Al3Ga4As7 (R3m)

Al3Ga4As7 was derived from In3Ga4As7 (R3m; itself made from GaAs by substitution) by replacing In by Al.

Structure relaxed by PBE in the program VASP. Also run on that structure: SCAN (VASP). Relaxed separately: the machine-learned potential PET-MAD-S 1.6.

Computing times, on virtual CPUs of a shared server
Method | k-points | One run
PBE (VASP) | 6×6×6 | 4.5 min on 2 CPUs
SCAN (VASP) | 6×6×6 | 23 min on 4 CPUs
PET-MAD-S 1.6 | n/a | under 1 s on 1 CPU
One run is the wall time to compute the 14-atom cell from scratch, at fixed geometry with those k-points, plus any analysis of its bands, orbitals and charges, which differs between methods.

Property | PBE | PET-MAD-S 1.6 | SCAN
Band gap (eV) | 0.60 | n/a | 0.83
Formation energy (eV/atom) | −0.402 | −0.517 | n/a
Volume per atom (Å³) | 23.66 | 22.85 | n/a
Bulk modulus (GPa) | n/a | 66 | n/a
Harmonic-mean electron mass (m_e) | 0.043 | n/a | 0.056
Harmonic-mean hole mass (m_e) | 0.13 | n/a | 0.15

In PBE the gap is direct; the valence edge is mainly As p; the conduction edge is mainly Ga s and As s.

The measured band gap is 1.937 eV at 293 K (Papatryfonos et al., 2021; on samples of about this composition whose sites are disordered), while PBE gives 0.60 eV.

At 0 K, PET-MAD-S 1.6 finds no imaginary vibration in a supercell of 56 atoms.

The crystal is trigonal (R3m). Its primitive cell in POSCAR format:
Al3Ga4As7
1.0
-4.0625 0 0
-2.0313 -3.5182 0
-2.0313 1.1727 23.1767
Ga As Al
4 7 3
Direct
0 0 0.9999
0.8571 0.5715 0.7144
0.2858 0.8571 0.5714
0.1429 0.4285 0.2856
0.0717 0.9642 0.8924
0.4998 0.2501 0.7504
0.9286 0.5357 0.6071
0.3575 0.8212 0.4638
0.7856 0.1072 0.3216
0.2146 0.3927 0.1781
0.6427 0.6787 0.036
0.4284 0.2858 0.8575
0.7142 0.1429 0.4287
0.5713 0.7144 0.1431